Relaxed structures: Ir4Pd5

In Ir4Pd5, every Pd atom was replaced by Ni, Zn or Au. Each began in the structure of Ir4Pd5, and the atoms and the lattice relaxed within its symmetry.

Ir4Pd5 (I4/mmm), unstable to distortion according to a learned potential, relaxed in r2SCAN (VASP):
{"group": "I4/mmm", "cell": {"a": 9.948, "c": 2.711}, "sites": [["Ir", "8i", 0, 0.3389, 0], ["Pd", "2a", 0, 0, 0], ["Pd", "8h", 0.1657, 0.1657, 0.5]]}

Ir4Pd5 (I4/mmm), unstable to distortion according to a learned potential, relaxed in PBEsol (VASP):
{"group": "I4/mmm", "cell": {"a": 9.862, "c": 2.695}, "sites": [["Ir", "8i", 0, 0.338, 0], ["Pd", "2a", 0, 0, 0], ["Pd", "8h", 0.1658, 0.1658, 0.5]]}

Ir4Ni5 (I4/mmm), spin-polarized, unstable to distortion according to a learned potential, relaxed in r2SCAN (VASP):
{"group": "I4/mmm", "cell": {"a": 9.302, "c": 2.643}, "sites": [["Ir", "8i", 0, 0.3236, 0], ["Ni", "2a", 0, 0, 0], ["Ni", "8h", 0.1664, 0.1664, 0.5]]}

Ir4Ni5 (I4/mmm), spin-polarized, unstable to distortion according to a learned potential, relaxed in PBEsol (VASP):
{"group": "I4/mmm", "cell": {"a": 9.193, "c": 2.646}, "sites": [["Ir", "8i", 0, 0.3236, 0], ["Ni", "2a", 0, 0, 0], ["Ni", "8h", 0.167, 0.167, 0.5]]}

Ir4Zn5 (I4/mmm), unstable to distortion according to a learned potential, relaxed in r2SCAN (VASP):
{"group": "I4/mmm", "cell": {"a": 9.506, "c": 2.784}, "sites": [["Ir", "8i", 0, 0.3265, 0], ["Zn", "2a", 0, 0, 0], ["Zn", "8h", 0.1675, 0.1675, 0.5]]}

Ir4Zn5 (I4/mmm), unstable to distortion according to a learned potential, relaxed in PBEsol (VASP):
{"group": "I4/mmm", "cell": {"a": 9.513, "c": 2.751}, "sites": [["Ir", "8i", 0, 0.3282, 0], ["Zn", "2a", 0, 0, 0], ["Zn", "8h", 0.1671, 0.1671, 0.5]]}

Ir4Au5 (I4/mmm), unstable to distortion according to a learned potential, relaxed in PBEsol (VASP):
{"group": "I4/mmm", "cell": {"a": 10.227, "c": 2.738}, "sites": [["Au", "2a", 0, 0, 0], ["Au", "8h", 0.1664, 0.1664, 0.5], ["Ir", "8i", 0, 0.3443, 0]]}

Ir4Au5 (I4/mmm), held on the lattice of Ir4Pd5, relaxed in r2SCAN (VASP):
{"group": "I4/mmm", "cell": {"a": 9.949, "c": 2.711}, "sites": [["Au", "2a", 0, 0, 0], ["Au", "8h", 0.1664, 0.1664, 0.5], ["Ir", "8i", 0, 0.3418, 0]]}

Ir4Au5 (I4/mmm), held on the lattice of Ir4Pd5, relaxed in PBEsol (VASP):
{"group": "I4/mmm", "cell": {"a": 9.862, "c": 2.695}, "sites": [["Au", "2a", 0, 0, 0], ["Au", "8h", 0.1664, 0.1664, 0.5], ["Ir", "8i", 0, 0.3412, 0]]}
